Relaxed structures: BaGa2Se4

In BaGa2Se4, one Se atom in 16 (site 1 of 2) was replaced by P, S or I. All runs used one cell of 28 atoms, in which the atoms and the lattice relaxed.

P substituting for Se (site 1 of 2) in BaGa2Se4 (Cccm), 1 in 16, spin-polarized, relaxed in r2SCAN:
28
Lattice="-6.2977 -0.0213 0 -3.13 5.6626 0 0 0 -22.9537" pbc="T T T"
Se -1.532 0.988 -22.938
Ga -3.169 2.789 -22.929
Ga -6.259 2.852 -22.929
Se -7.895 4.653 -22.938
P -4.714 2.821 -21.152
Ba 0 0 -20.058
Se -1.565 2.831 -19.068
Se -4.783 0.983 -17.22
Ga -3.134 2.734 -17.223
Ga -6.293 2.907 -17.223
Se -4.645 4.659 -17.22
Se -1.565 2.831 -15.377
Ba 0 0 -14.341
Se -4.714 2.821 -13.33
Se -1.491 0.996 -11.481
Ga -3.146 2.738 -11.479
Ga -6.282 2.903 -11.479
Se -7.937 4.646 -11.481
Se -4.714 2.821 -9.634
Ba 0 0 -8.599
Se -1.565 2.831 -7.583
Se -4.786 0.982 -5.74
Ga -3.136 2.732 -5.735
Ga -6.291 2.91 -5.735
Se -4.642 4.659 -5.74
Se -1.565 2.831 -3.893
Ba 0 0 -2.864
Se -4.714 2.821 -1.869

P substituting for Se (site 1 of 2) in BaGa2Se4 (Cccm), 1 in 16, spin-polarized, relaxed in PBEsol:
28
Lattice="-6.2544 -0.0061 0 -3.1218 5.5483 0 0 0 -22.51" pbc="T T T"
Se -1.525 0.927 -22.501
Se -7.851 4.616 -22.501
Ga -3.165 2.724 -22.438
Ga -6.211 2.818 -22.438
P -4.688 2.771 -20.665
Ba 0 0 -19.713
Se -1.561 2.774 -18.764
Se -4.76 0.924 -16.902
Ga -3.12 2.682 -16.912
Ga -6.256 2.86 -16.912
Se -4.616 4.618 -16.902
Se -1.561 2.774 -15.052
Ba 0 0 -14.085
Se -4.688 2.771 -13.12
Se -1.485 0.928 -11.263
Ga -3.13 2.682 -11.262
Ga -6.246 2.86 -11.262
Se -7.891 4.614 -11.263
Se -4.688 2.771 -9.405
Ba 0 0 -8.437
Se -1.561 2.774 -7.478
Se -4.764 0.924 -5.622
Ga -3.12 2.679 -5.618
Ga -6.256 2.863 -5.618
Se -4.612 4.618 -5.622
Se -1.561 2.774 -3.766
Ba 0 0 -2.792
Se -4.688 2.771 -1.849

S substituting for Se (site 1 of 2) in BaGa2Se4 (Cccm), 1 in 16, relaxed in r2SCAN:
28
Lattice="-6.2822 0.0146 0 -3.1542 5.6936 0 0 0 -22.8937" pbc="T T T"
Se -1.512 1.02 -22.858
Se -7.924 4.688 -22.858
Ga -3.175 2.762 -22.85
Ga -6.261 2.947 -22.85
S -4.718 2.854 -21.143
Ba 0 0 -20.054
Se -1.577 2.847 -19.042
Se -4.79 1.017 -17.193
Ga -3.141 2.763 -17.194
Ga -6.295 2.945 -17.194
Se -4.646 4.691 -17.193
Se -1.577 2.847 -15.344
Ba 0 0 -14.32
Se -4.718 2.854 -13.299
Se -1.506 1.007 -11.452
Ga -3.152 2.759 -11.451
Ga -6.285 2.95 -11.451
Se -7.931 4.701 -11.452
Se -4.718 2.854 -9.605
Ba 0 0 -8.58
Se -1.577 2.847 -7.559
Se -4.791 1.016 -5.709
Ga -3.142 2.762 -5.709
Ga -6.295 2.946 -5.709
Se -4.645 4.692 -5.709
Se -1.577 2.847 -3.861
Ba 0 0 -2.836
Se -4.718 2.854 -1.823

S substituting for Se (site 1 of 2) in BaGa2Se4 (Cccm), 1 in 16, relaxed in PBEsol:
28
Lattice="-6.233 0.0166 0 -3.1316 5.5838 0 0 0 -22.5025" pbc="T T T"
Se -1.5 0.955 -22.472
Ga -3.151 2.707 -22.462
Ga -6.213 2.893 -22.462
Se -7.865 4.646 -22.472
S -4.682 2.8 -20.744
Ba 0 0 -19.712
Se -1.566 2.792 -18.756
Se -4.757 0.952 -16.896
Ga -3.117 2.708 -16.896
Ga -6.248 2.892 -16.896
Se -4.608 4.649 -16.896
Se -1.566 2.792 -15.033
Ba 0 0 -14.073
Se -4.682 2.8 -13.114
Se -1.494 0.94 -11.255
Ga -3.128 2.704 -11.255
Ga -6.236 2.896 -11.255
Se -7.871 4.66 -11.255
Se -4.682 2.8 -9.396
Ba 0 0 -8.435
Se -1.566 2.792 -7.475
Se -4.757 0.951 -5.613
Ga -3.118 2.708 -5.613
Ga -6.247 2.892 -5.613
Se -4.607 4.65 -5.613
Se -1.566 2.792 -3.752
Ba 0 0 -2.79
Se -4.682 2.8 -1.838

I substituting for Se (site 1 of 2) in BaGa2Se4 (Cccm), 1 in 16, relaxed in r2SCAN:
28
Lattice="-6.3673 -0.0408 0 -3.1464 5.7032 0 0 0 -23.0552" pbc="T T T"
I -4.757 2.831 -21.02
Ba 0 0 -20.035
Se -1.573 2.852 -19.038
Se -4.834 0.995 -17.213
Ga -3.159 2.74 -17.193
Ga -6.354 2.923 -17.193
Se -4.68 4.667 -17.213
Se -1.573 2.852 -15.357
Ba 0 0 -14.342
Se -4.757 2.831 -13.345
Se -1.493 1.024 -11.502
Ga -3.173 2.752 -11.501
Ga -6.34 2.91 -11.501
Se -8.02 4.639 -11.502
Se -4.757 2.831 -9.664
Ba 0 0 -8.642
Se -1.573 2.852 -7.635
Se -4.829 0.996 -5.803
Ga -3.163 2.743 -5.799
Ga -6.35 2.919 -5.799
Se -4.685 4.666 -5.803
Se -1.573 2.852 -3.957
Ba 0 0 -2.975
Se -4.757 2.831 -2.02
Ga -3.083 2.708 -0.255
Ga -6.43 2.954 -0.255
Se -1.434 0.938 -0.05
Se -8.08 4.724 -0.05

I substituting for Se (site 1 of 2) in BaGa2Se4 (Cccm), 1 in 16, relaxed in PBEsol:
28
Lattice="-6.3146 -0.0393 0 -3.121 5.5969 0 0 0 -22.6123" pbc="T T T"
I -4.718 2.779 -20.598
Ba 0 0 -19.648
Se -1.56 2.798 -18.724
Se -4.795 0.931 -16.886
Ga -3.132 2.687 -16.864
Ga -6.304 2.871 -16.864
Se -4.641 4.627 -16.886
Se -1.56 2.798 -15.016
Ba 0 0 -14.072
Se -4.718 2.779 -13.137
Se -1.478 0.96 -11.281
Ga -3.149 2.699 -11.28
Ga -6.287 2.859 -11.28
Se -7.957 4.598 -11.281
Se -4.718 2.779 -9.429
Ba 0 0 -8.473
Se -1.56 2.798 -7.526
Se -4.791 0.931 -5.685
Ga -3.137 2.691 -5.679
Ga -6.298 2.867 -5.679
Se -4.645 4.627 -5.685
Se -1.56 2.798 -3.82
Ba 0 0 -2.915
Se -4.718 2.779 -2.044
Ga -3.059 2.643 -0.264
Ga -6.377 2.915 -0.264
Se -1.407 0.872 -0.035
Se -8.029 4.686 -0.035
